Relaxed structures: C6H6

In C6H6, every H atom was replaced by F, Cl or Br. Each began in the structure of C6H6, and the atoms and the lattice relaxed within its symmetry.

C6H6 (P21/c), relaxed in r2SCAN+D3(BJ):
{"group": "P2_1/c", "cell": {"a": 5.543, "b": 5.496, "c": 7.71, "beta": 110.74}, "sites": [["C", "4e", 0.0786, 0.1967, 0.1208], ["C", "4e", 0.1785, 0.6741, 0.4937], ["C", "4e", 0.2571, 0.0224, 0.1142], ["H", "4e", 0.1373, 0.1508, 0.7154], ["H", "4e", 0.3171, 0.6905, 0.9871], ["H", "4e", 0.4576, 0.0404, 0.2026]]}

C6H6 (P21/c), relaxed in r2SCAN+D4:
{"group": "P2_1/c", "cell": {"a": 5.565, "b": 5.522, "c": 7.75, "beta": 110.64}, "sites": [["C", "4e", 0.0782, 0.1955, 0.1203], ["C", "4e", 0.1776, 0.6734, 0.4935], ["C", "4e", 0.2558, 0.0219, 0.1136], ["H", "4e", 0.1367, 0.153, 0.7146], ["H", "4e", 0.3155, 0.6916, 0.987], ["H", "4e", 0.4554, 0.0394, 0.2015]]}

C6H6 (P21/c), relaxed in HSE06+D3(BJ):
{"group": "P2_1/c", "cell": {"a": 5.622, "b": 5.562, "c": 7.772, "beta": 111.26}, "sites": [["C", "4e", 0.077, 0.1941, 0.12], ["C", "4e", 0.1771, 0.6696, 0.4936], ["C", "4e", 0.2541, 0.0243, 0.1133], ["H", "4e", 0.1347, 0.1552, 0.714], ["H", "4e", 0.3149, 0.6981, 0.9871], ["H", "4e", 0.4528, 0.0436, 0.2011]]}

C6F6 (P21/c), relaxed in r2SCAN+D3(BJ):
{"group": "P2_1/c", "cell": {"a": 5.918, "b": 4.624, "c": 10.513, "beta": 98.26}, "sites": [["C", "4e", 0.0799, 0.1683, 0.1059], ["C", "4e", 0.1398, 0.709, 0.4578], ["C", "4e", 0.2197, 0.5417, 0.5644], ["F", "4e", 0.1565, 0.1674, 0.7068], ["F", "4e", 0.274, 0.5923, 0.916], ["F", "4e", 0.4294, 0.5821, 0.6258]]}

C6F6 (P21/c), relaxed in rVV10:
{"group": "P2_1/c", "cell": {"a": 5.909, "b": 4.66, "c": 10.413, "beta": 97.89}, "sites": [["C", "4e", 0.0789, 0.1711, 0.1064], ["C", "4e", 0.1414, 0.7109, 0.4589], ["C", "4e", 0.2202, 0.5408, 0.5661], ["F", "4e", 0.1556, 0.1595, 0.7084], ["F", "4e", 0.2785, 0.587, 0.9175], ["F", "4e", 0.4322, 0.5802, 0.6299]]}

C6F6 (P21/c), relaxed in r2SCAN+D4:
{"group": "P2_1/c", "cell": {"a": 5.92, "b": 4.625, "c": 10.514, "beta": 98.27}, "sites": [["C", "4e", 0.0799, 0.1682, 0.1059], ["C", "4e", 0.1398, 0.7089, 0.4578], ["C", "4e", 0.2196, 0.5416, 0.5643], ["F", "4e", 0.1565, 0.1674, 0.7067], ["F", "4e", 0.274, 0.5925, 0.916], ["F", "4e", 0.4293, 0.5818, 0.6257]]}

C6F6 (P21/c), relaxed in HSE06+D3(BJ):
{"group": "P2_1/c", "cell": {"a": 6.067, "b": 4.816, "c": 10.719, "beta": 99.4}, "sites": [["C", "4e", 0.0778, 0.1613, 0.1046], ["C", "4e", 0.1368, 0.6999, 0.4601], ["C", "4e", 0.2147, 0.5392, 0.5652], ["F", "4e", 0.1521, 0.1827, 0.704], ["F", "4e", 0.2672, 0.6097, 0.9214], ["F", "4e", 0.4189, 0.5768, 0.6272]]}

C6Cl6 (P21/c), relaxed in r2SCAN+D3(BJ):
{"group": "P2_1/c", "cell": {"a": 7.969, "b": 5.075, "c": 11.742, "beta": 107.5}, "sites": [["C", "4e", 0.0667, 0.1782, 0.0935], ["C", "4e", 0.1133, 0.6751, 0.4679], ["C", "4e", 0.1801, 0.0022, 0.0618], ["Cl", "4e", 0.1485, 0.0997, 0.7062], ["Cl", "4e", 0.2524, 0.6124, 0.9276], ["Cl", "4e", 0.3991, 0.0019, 0.1384]]}

C6Cl6 (P21/c), relaxed in rVV10:
{"group": "P2_1/c", "cell": {"a": 7.782, "b": 5.032, "c": 11.774, "beta": 106.51}, "sites": [["C", "4e", 0.0672, 0.1777, 0.0942], ["C", "4e", 0.1161, 0.6801, 0.4679], ["C", "4e", 0.1833, 0.5035, 0.5626], ["Cl", "4e", 0.1503, 0.0987, 0.7081], ["Cl", "4e", 0.2595, 0.6009, 0.9272], ["Cl", "4e", 0.407, 0.5116, 0.641]]}

C6Cl6 (P21/c), relaxed in r2SCAN+D4:
{"group": "P2_1/c", "cell": {"a": 8.003, "b": 5.09, "c": 11.757, "beta": 107.67}, "sites": [["C", "4e", 0.0666, 0.1777, 0.0933], ["C", "4e", 0.1128, 0.6742, 0.4679], ["C", "4e", 0.1795, 0.0026, 0.0617], ["Cl", "4e", 0.1483, 0.1008, 0.706], ["Cl", "4e", 0.2513, 0.6143, 0.9277], ["Cl", "4e", 0.3979, 0.003, 0.1382]]}

C6Cl6 (P21/c), relaxed in HSE06+D3(BJ):
{"group": "P2_1/c", "cell": {"a": 7.986, "b": 5.057, "c": 11.983, "beta": 107.85}, "sites": [["C", "4e", 0.0654, 0.1751, 0.093], ["C", "4e", 0.1137, 0.6731, 0.4686], ["C", "4e", 0.1792, 0.0012, 0.062], ["Cl", "4e", 0.1456, 0.1071, 0.7052], ["Cl", "4e", 0.2531, 0.6166, 0.9295], ["Cl", "4e", 0.3972, 0.0002, 0.1385]]}

C6Br6 (P21/c), relaxed in r2SCAN+D3(BJ):
{"group": "P2_1/c", "cell": {"a": 8.5, "b": 5.311, "c": 12.233, "beta": 108.47}, "sites": [["Br", "4e", 0.1497, 0.0877, 0.7068], ["Br", "4e", 0.2507, 0.6176, 0.9246], ["Br", "4e", 0.399, 0.0135, 0.1383], ["C", "4e", 0.064, 0.1734, 0.0892], ["C", "4e", 0.1067, 0.6642, 0.4685], ["C", "4e", 0.1707, 0.0079, 0.0582]]}

C6Br6 (P21/c), relaxed in rVV10:
{"group": "P2_1/c", "cell": {"a": 8.433, "b": 5.205, "c": 12.316, "beta": 108.52}, "sites": [["Br", "4e", 0.153, 0.078, 0.7089], ["Br", "4e", 0.2549, 0.6091, 0.9223], ["Br", "4e", 0.4063, 0.0119, 0.1389], ["C", "4e", 0.0651, 0.1761, 0.0897], ["C", "4e", 0.1078, 0.6671, 0.4678], ["C", "4e", 0.173, 0.0077, 0.0579]]}

C6Br6 (P21/c), relaxed in r2SCAN+D4:
{"group": "P2_1/c", "cell": {"a": 8.533, "b": 5.321, "c": 12.253, "beta": 108.62}, "sites": [["Br", "4e", 0.1494, 0.0886, 0.7065], ["Br", "4e", 0.2496, 0.6197, 0.9245], ["Br", "4e", 0.3978, 0.015, 0.1378], ["C", "4e", 0.0639, 0.173, 0.0891], ["C", "4e", 0.1062, 0.6633, 0.4685], ["C", "4e", 0.1702, 0.0085, 0.058]]}

C6Br6 (P21/c), relaxed in HSE06+D3(BJ):
{"group": "P2_1/c", "cell": {"a": 8.458, "b": 5.232, "c": 12.36, "beta": 108.55}, "sites": [["Br", "4e", 0.1477, 0.0887, 0.7065], ["Br", "4e", 0.2526, 0.6168, 0.9258], ["Br", "4e", 0.3991, 0.0129, 0.1384], ["C", "4e", 0.0633, 0.1734, 0.0891], ["C", "4e", 0.1077, 0.6646, 0.4689], ["C", "4e", 0.171, 0.0076, 0.0584]]}
